Computed properties of C3Si4Ge7 (R3m)

This crystal was built from Sn3Si4Ge7 (R3m; itself made from SiGe by substitution) by replacing Sn by C.

r2SCAN: meta-GGA DFT (our DFT code), gave the structure
PBEsol: plane-wave DFT (our DFT code), relaxed for itself

Computing times, on virtual CPUs of a shared AMD EPYC server
Method | k-points | One run
r2SCAN (our DFT code) | 10×10×10 | 3 min on 2 CPUs
PBEsol (our DFT code) | 10×10×10 | 2.3 min on 2 CPUs
MS1 (VASP) | 10×10×10 | not given
r2SCAN+SOC (our DFT code) | 10×10×10 | 7.9 min on 6 CPUs
One run is the wall time to compute the 14-atom cell from scratch, at fixed geometry with those k-points, plus any analysis of its bands, orbitals and charges, which differs between methods.

The formation energy's elemental references include diamond-cubic C. The hardness isn't simulated, but is estimated as 0.151 times the shear modulus, by Teter's empirical rule. In tests on known covalent crystals, that was typically within 20% of the measured hardness, and at times 50% off. It leaves out the hardening of real samples by alloying, dopants and other defects.

The crystal is trigonal (R3m). Its primitive cell in fractional coordinates:
a, b, c = 3.641, 3.641, 21.145 Å; α, β, γ = 94.94°, 90°, 120°
Si 0.004 0.0079 0.0119
Si 0.1388 0.2776 0.4164
Si 0.8577 0.7153 0.573
Si 0.2851 0.5701 0.8552
Ge 0.6855 0.3709 0.0564
Ge 0.3932 0.7864 0.1796
Ge 0.1008 0.2016 0.3023
Ge 0.8201 0.6401 0.4602
Ge 0.5391 0.0782 0.6173
Ge 0.247 0.4941 0.7411
Ge 0.9664 0.9328 0.8991
C 0.7172 0.4343 0.1515
C 0.4246 0.8491 0.2737
C 0.5708 0.1415 0.7123

At 0 K, PBEsol finds no imaginary vibration at the zone centre. In r2SCAN it is unstable against its elements.

Formation energy (eV/atom): r2SCAN gives 0.455, PBEsol gives 0.461
Volume per atom (Å³): r2SCAN gives 17.26, PBEsol gives 17.14
Bulk modulus (GPa): PBEsol gives 98
Vickers hardness estimate (GPa): PBEsol gives 9.6

It has no band gap in r2SCAN, and the states at the Fermi level are mainly Ge p and Si p.